Relaxed structures: HfZr3S8

Shear strain was applied to HfZr3S8 between [010] and [100]. The strain is the decrease of the right angle between them, in hundredths of a radian. Indices refer to the conventional cell of the ordered crystal (C2/m). On the hexagonal axes of the simpler crystal in which Zr and Hf aren't told apart, [010] is of the type <11-20>. Only the atoms relaxed in the strained cells.

HfZr3S8 (C2/m), relaxed in r2SCAN+D3(BJ) (VASP):
{"group": "C2/m", "cell": {"a": 24.22, "b": 3.658, "c": 6.333, "beta": 105.15}, "sites": [["Hf", "2d", 0, 0.5, 0.5], ["S", "4i", 0.0611, 0, 0.3976], ["S", "4i", 0.0614, 0.5, 0.8914], ["S", "4i", 0.1881, 0.5, 0.3548], ["S", "4i", 0.1881, 0, 0.8548], ["Zr", "2a", 0, 0, 0], ["Zr", "4i", 0.25, 0, 0.25]]}

HfZr3S8 (C2/m), relaxed in rev-vdW-DF2 (Quantum ESPRESSO):
{"group": "C2/m", "cell": {"a": 24.113, "b": 3.65, "c": 6.318, "beta": 105.17}, "sites": [["Hf", "2d", 0, 0.5, 0.5], ["S", "4i", 0.0624, 0, 0.3984], ["S", "4i", 0.0626, 0.5, 0.8932], ["S", "4i", 0.1869, 0.5, 0.3536], ["S", "4i", 0.187, 0, 0.8536], ["Zr", "2a", 0, 0, 0], ["Zr", "4i", 0.25, 0, 0.25]]}

HfZr3S8 (C2/m), +1.8% shear strain between [010] and [100], relaxed in r2SCAN+D3(BJ) (VASP):
{"group": "P-1", "cell": {"a": 3.658, "b": 6.333, "c": 12.216, "alpha": 104.98, "beta": 97.58, "gamma": 90.27}, "sites": [["Hf", "1e", 0.5, 0.5, 0], ["S", "2i", 0.0541, 0.3976, 0.1222], ["S", "2i", 0.1952, 0.8548, 0.3762], ["S", "2i", 0.3048, 0.6452, 0.6238], ["S", "2i", 0.4456, 0.1086, 0.8772], ["Zr", "1a", 0, 0, 0], ["Zr", "2i", 0.25, 0.25, 0.4999]]}

HfZr3S8 (C2/m), +1.8% shear strain between [010] and [100], relaxed in rev-vdW-DF2 (Quantum ESPRESSO):
{"group": "P-1", "cell": {"a": 3.65, "b": 6.318, "c": 12.162, "alpha": 105.0, "beta": 97.6, "gamma": 90.27}, "sites": [["Hf", "1e", 0.5, 0.5, 0], ["S", "2i", 0.0552, 0.3984, 0.1247], ["S", "2i", 0.1942, 0.8536, 0.3739], ["S", "2i", 0.3058, 0.6464, 0.6261], ["S", "2i", 0.4445, 0.1068, 0.8748], ["Zr", "1a", 0, 0, 0], ["Zr", "2i", 0.25, 0.25, 0.5]]}

HfZr3S8 (C2/m), +3.6% shear strain between [010] and [100], relaxed in r2SCAN+D3(BJ) (VASP):
{"group": "P-1", "cell": {"a": 3.658, "b": 6.333, "c": 12.184, "alpha": 104.98, "beta": 96.57, "gamma": 90.54}, "sites": [["Hf", "1e", 0.5, 0.5, 0], ["S", "2i", 0.047, 0.3976, 0.1222], ["S", "2i", 0.2024, 0.8548, 0.3762], ["S", "2i", 0.2976, 0.6452, 0.6238], ["S", "2i", 0.4527, 0.1086, 0.8772], ["Zr", "1a", 0, 0, 0], ["Zr", "2i", 0.25, 0.25, 0.4999]]}

HfZr3S8 (C2/m), +3.6% shear strain between [010] and [100], relaxed in rev-vdW-DF2 (Quantum ESPRESSO):
{"group": "P-1", "cell": {"a": 3.651, "b": 6.318, "c": 12.131, "alpha": 105.0, "beta": 96.59, "gamma": 90.54}, "sites": [["Hf", "1e", 0.5, 0.5, 0], ["S", "2i", 0.048, 0.3984, 0.1247], ["S", "2i", 0.2015, 0.8536, 0.3739], ["S", "2i", 0.2985, 0.6464, 0.6261], ["S", "2i", 0.4518, 0.1068, 0.8748], ["Zr", "1a", 0, 0, 0], ["Zr", "2i", 0.25, 0.25, 0.5]]}

HfZr3S8 (C2/m), +5.4% shear strain between [010] and [100], relaxed in r2SCAN+D3(BJ) (VASP):
{"group": "P-1", "cell": {"a": 3.659, "b": 6.334, "c": 12.154, "alpha": 104.98, "beta": 95.55, "gamma": 90.81}, "sites": [["Hf", "1e", 0.5, 0.5, 0], ["S", "2i", 0.0399, 0.3976, 0.1221], ["S", "2i", 0.2096, 0.8548, 0.3763], ["S", "2i", 0.2904, 0.6452, 0.6238], ["S", "2i", 0.4598, 0.1086, 0.8773], ["Zr", "1a", 0, 0, 0], ["Zr", "2i", 0.25, 0.25, 0.4999]]}

HfZr3S8 (C2/m), +5.4% shear strain between [010] and [100], relaxed in rev-vdW-DF2 (Quantum ESPRESSO):
{"group": "P-1", "cell": {"a": 3.651, "b": 6.318, "c": 12.101, "alpha": 105.0, "beta": 95.57, "gamma": 90.81}, "sites": [["Hf", "1e", 0.5, 0.5, 0], ["S", "2i", 0.0408, 0.3983, 0.1247], ["S", "2i", 0.2088, 0.8536, 0.3739], ["S", "2i", 0.2912, 0.6464, 0.6261], ["S", "2i", 0.459, 0.1068, 0.8748], ["Zr", "1a", 0, 0, 0], ["Zr", "2i", 0.25, 0.25, 0.5]]}
